Relaxed structures: In4N3P

The amount of Hg in In4N3P was varied, by putting it in place of one In atom (next to 4 N) in cells of 32, 16 and 8 atoms. In each cell the atoms and the lattice relaxed.

In4N3P (Pmm2), relaxed in WC (ABINIT):
{"group": "Pmm2", "cell": {"a": 3.68, "b": 7.435, "c": 5.16}, "sites": [["In", "1a", 0, 0, 0.9803], ["In", "1b", 0, 0.5, 0.0683], ["In", "2h", 0.5, 0.2225, 0.4795], ["N", "1c", 0.5, 0, 0.7486], ["N", "2g", 0, 0.2311, 0.248], ["P", "1d", 0.5, 0.5, 0.7478]]}

In4N3P (Pmm2), relaxed in LDA (SIESTA):
{"group": "Pmm2", "cell": {"a": 3.663, "b": 7.388, "c": 5.141}, "sites": [["In", "1a", 0, 0, 0.98], ["In", "1b", 0, 0.5, 0.0673], ["In", "2h", 0.5, 0.2223, 0.4794], ["N", "1c", 0.5, 0, 0.7493], ["N", "2g", 0, 0.2309, 0.2483], ["P", "1d", 0.5, 0.5, 0.7481]]}

Hg substituting for In (next to 4 N) in In4N3P (Pmm2), 6.25% Hg, relaxed in r2SCAN (VASP):
{"group": "Fmm2", "cell": {"a": 14.52, "b": 14.956, "c": 10.544}, "sites": [["Hg", "4a", 0, 0, 0.9876], ["In", "4a", 0, 0, 0.4905], ["In", "8b", 0.25, 0.25, 0.0373], ["In", "8c", 0, 0.2488, 0.5384], ["In", "8d", 0.2493, 0, 0.4903], ["In", "16e", 0.1249, 0.1105, 0.2401], ["In", "16e", 0.1254, 0.1105, 0.7403], ["N", "8c", 0, 0.1148, 0.6235], ["N", "8c", 0, 0.1234, 0.1312], ["N", "8d", 0.1239, 0, 0.3729], ["N", "8d", 0.1336, 0, 0.866], ["N", "16e", 0.2497, 0.1163, 0.1223], ["P", "16e", 0.1252, 0.25, 0.3729]]}

Hg substituting for In (next to 4 N) in In4N3P (Pmm2), 6.25% Hg, relaxed in PBEsol (VASP):
{"group": "Fmm2", "cell": {"a": 14.431, "b": 14.912, "c": 10.512}, "sites": [["Hg", "4a", 0, 0, 0.9884], ["In", "4a", 0, 0, 0.4904], ["In", "8b", 0.25, 0.25, 0.0383], ["In", "8c", 0, 0.2489, 0.5389], ["In", "8d", 0.2494, 0, 0.4901], ["In", "16e", 0.1249, 0.1104, 0.24], ["In", "16e", 0.1253, 0.1103, 0.7405], ["N", "8c", 0, 0.1147, 0.6233], ["N", "8c", 0, 0.1227, 0.13], ["N", "8d", 0.124, 0, 0.3728], ["N", "8d", 0.1326, 0, 0.8669], ["N", "16e", 0.2497, 0.1161, 0.1222], ["P", "16e", 0.1253, 0.2499, 0.3724]]}

Hg substituting for In (next to 4 N) in In4N3P (Pmm2), 6.25% Hg, relaxed in LDA (SIESTA):
{"group": "Fmm2", "cell": {"a": 14.364, "b": 14.832, "c": 10.489}, "sites": [["Hg", "4a", 0, 0, 0.9879], ["In", "4a", 0, 0, 0.4906], ["In", "8b", 0.25, 0.25, 0.038], ["In", "8c", 0, 0.249, 0.5384], ["In", "8d", 0.2495, 0, 0.4902], ["In", "16e", 0.1247, 0.1101, 0.2396], ["In", "16e", 0.1252, 0.1102, 0.741], ["N", "8c", 0, 0.1147, 0.6236], ["N", "8c", 0, 0.1219, 0.129], ["N", "8d", 0.124, 0, 0.3731], ["N", "8d", 0.1321, 0, 0.8679], ["N", "16e", 0.2498, 0.116, 0.1225], ["P", "16e", 0.1254, 0.2497, 0.3722]]}

Hg substituting for In (next to 4 N) in In4N3P (Pmm2), 12.5% Hg, relaxed in r2SCAN (VASP):
16
Lattice="-3.6202 0 -5.303 3.6202 0 -5.303 0 -7.5139 0" pbc="T T T"
In 0 -3.757 -10.162
N 0 -5.671 -9.226
N 0 -1.843 -9.226
P -1.848 -3.757 -6.652
P 1.848 -3.757 -6.652
N -1.72 0 -6.727
N 1.72 0 -6.727
In 0 0 -5.412
In 0 -3.757 -4.926
N 0 -5.766 -4.009
N 0 -1.748 -4.009
In -1.809 -5.853 -2.755
In 1.809 -5.853 -2.755
In -1.809 -1.661 -2.755
In 1.809 -1.661 -2.755
Hg 0 0 -0.102

Hg substituting for In (next to 4 N) in In4N3P (Pmm2), 12.5% Hg, relaxed in PBEsol (VASP):
16
Lattice="-3.5972 0 -5.2828 3.5972 0 -5.2828 0 -7.49 0" pbc="T T T"
In 0 -3.745 -10.109
N 0 -5.667 -9.199
N 0 -1.823 -9.199
N -1.722 0 -6.694
N 1.722 0 -6.694
P -1.844 -3.745 -6.632
P 1.844 -3.745 -6.632
In 0 0 -5.393
In 0 -3.745 -4.908
N 0 -5.749 -3.998
N 0 -1.741 -3.998
In -1.796 -5.837 -2.743
In 1.796 -5.837 -2.743
In -1.796 -1.653 -2.743
In 1.796 -1.653 -2.743
Hg 0 0 -0.095

Hg substituting for In (next to 4 N) in In4N3P (Pmm2), 12.5% Hg, relaxed in LDA (SIESTA):
16
Lattice="-3.5752 0 -5.2678 3.5752 0 -5.2678 0 -7.4529 0" pbc="T T T"
In 0 -3.726 -10.081
N 0 -5.646 -9.181
N 0 -1.806 -9.181
N -1.717 0 -6.666
N 1.717 0 -6.666
P -1.832 -3.726 -6.619
P 1.832 -3.726 -6.619
In 0 0 -5.377
In 0 -3.726 -4.894
N 0 -5.722 -3.986
N 0 -1.731 -3.986
In -1.787 -5.814 -2.734
In 1.787 -5.814 -2.734
In -1.787 -1.639 -2.734
In 1.787 -1.639 -2.734
Hg 0 0 -0.094

Hg substituting for In (next to 4 N) in In4N3P (Pmm2), 25% Hg, relaxed in r2SCAN (VASP):
8
Lattice="-3.5849 0 0 0 0 -5.429 0 -7.5291 0" pbc="T T T"
In 0 -3.765 -5.004
N 0 -5.683 -4.029
N 0 -1.846 -4.029
In -1.792 -5.843 -2.829
In -1.792 -1.686 -2.829
N -1.792 0 -1.526
P -1.792 -3.765 -1.364
Hg 0 0 -0.104

Hg substituting for In (next to 4 N) in In4N3P (Pmm2), 25% Hg, relaxed in PBEsol (VASP):
8
Lattice="-3.5638 0 0 0 0 -5.398 0 -7.4964 0" pbc="T T T"
In 0 -3.748 -4.97
N 0 -5.673 -4.018
N 0 -1.823 -4.018
In -1.782 -5.825 -2.811
In -1.782 -1.672 -2.811
N -1.782 0 -1.498
P -1.782 -3.748 -1.365
Hg 0 0 -0.1

Hg substituting for In (next to 4 N) in In4N3P (Pmm2), 25% Hg, relaxed in WC (ABINIT):
8
Lattice="-3.5681 0 0 0 0 -5.3976 0 -7.497 0" pbc="T T T"
In 0 -3.748 -4.97
N 0 -5.681 -4.021
N 0 -1.816 -4.021
In -1.784 -5.828 -2.811
In -1.784 -1.669 -2.811
N -1.784 0 -1.487
P -1.784 -3.748 -1.366
Hg 0 0 -0.103

Hg substituting for In (next to 4 N) in In4N3P (Pmm2), 25% Hg, relaxed in LDA (SIESTA):
8
Lattice="-3.5463 0 0 0 0 -5.3621 0 -7.4568 0" pbc="T T T"
In 0 -3.728 -4.938
N 0 -5.651 -3.997
N 0 -1.805 -3.997
In -1.773 -5.805 -2.791
In -1.773 -1.652 -2.791
N -1.773 0 -1.473
P -1.773 -3.728 -1.365
Hg 0 0 -0.094
